Computed properties of TaWTi2 (Fm-3m)

TaWTi2 was modelled from TaWMo2 (Fm-3m; itself made from TiWMo2 by substitution) by replacing Mo by Ti.

Structure relaxed by PBEsol in a DFT program. Relaxed separately: the machine-learned potential PET-MAD-S 1.6.

Computing times, on virtual CPUs of a shared Intel Xeon (Granite Rapids) server
Method | k-points | One run
PBEsol | 10×10×10 | 14 s on 1 CPU
r2SCAN | 10×10×10 | 88 s on 1 CPU
PET-MAD-S 1.6 | n/a | under 1 s on 1 CPU
One run is the wall time to compute the 4-atom cell from scratch, at fixed geometry with those k-points, plus any analysis of its bands, orbitals and charges, which differs between methods.

A machine-learned potential finds that this structure, once disturbed, distorts and gains at least 11 meV per atom. The plasma energy is the unscreened one, from the bands' slopes on the Fermi surface, which was sampled on a fine grid of its own, and not on the k-mesh. It is not the plasmon's energy, which is shifted by transitions between bands. Among metals that have been measured, Drude fits to optical data mostly come within 10% of such values for simple and noble metals. They are up to about 40% lower for transition metals and their compounds, and lower still for strongly correlated ones. Spin-orbit coupling can matter with Ta and W: in tests on metals with 5d elements, it lowered the plasma energy by 5% typically and 17% at most. The product ρλ of resistivity and mean free path follows from the Fermi surface alone, which was sampled on a fine grid of its own, and not on the k-mesh. It assumes one mean free path λ for all electrons, and gives neither ρ nor λ by itself. The smaller it is, the less resistivity a thin film's or wire's surfaces add. As a guide to real films it is rough: among metals that have been measured, fits to resistivity against thickness match it for some, and are larger for most, at times tenfold. Spin-orbit coupling can matter with Ta and W: in tests on W and Pt, it raised ρλ by 10 to 25%.

Property | Method and value
Formation energy (eV/atom) | PBEsol gives 0.094, PET-MAD-S 1.6 gives 0.067
Volume per atom (Å³) | PBEsol gives 16.13, PET-MAD-S 1.6 gives 16.68
Drude plasma energy (mean over directions), in eV | PBEsol gives 7.79
Resistivity times mean free path, ρλ (mean over directions), in 10⁻¹⁶ Ω m² | PBEsol gives 3.88

It has no band gap in PBEsol, and the states at the Fermi level are mainly Ti d and Ta d.

At 0 K, PBEsol finds no imaginary vibration at the zone centre, though PET-MAD-S 1.6 finds it unstable against strain. In PBEsol it is unstable against its elements.

The crystal is cubic, Fm-3m (No. 225), with a = 6.366 Å. Its sites are Ti 8c (1/4, 1/4, 1/4); Ta 4b (0, 0, 1/2); W 4a (0, 0, 0).